Relaxed structures: SiC

In SiC, every C atom was replaced by Ge or Sn. Each began in the structure of SiC, and the atoms and the lattice relaxed within its symmetry.

SiC (P63mc), relaxed in MS2 (GPAW):
{"group": "P6_3mc", "cell": {"a": 3.083, "c": 10.097}, "sites": [["C", "2a", 0, 0, 0.1874], ["C", "2b", "1/3", "2/3", 0.4381], ["Si", "2a", 0, 0, 0], ["Si", "2b", "1/3", "2/3", 0.25]]}

SiSn (P63mc), relaxed in MS2 (GPAW):
{"group": "P6_3mc", "cell": {"a": 4.24, "c": 13.902}, "sites": [["Si", "2a", 0, 0, 0.0006], ["Si", "2b", "1/3", "2/3", 0.2498], ["Sn", "2a", 0, 0, 0.1873], ["Sn", "2b", "1/3", "2/3", 0.4378]]}
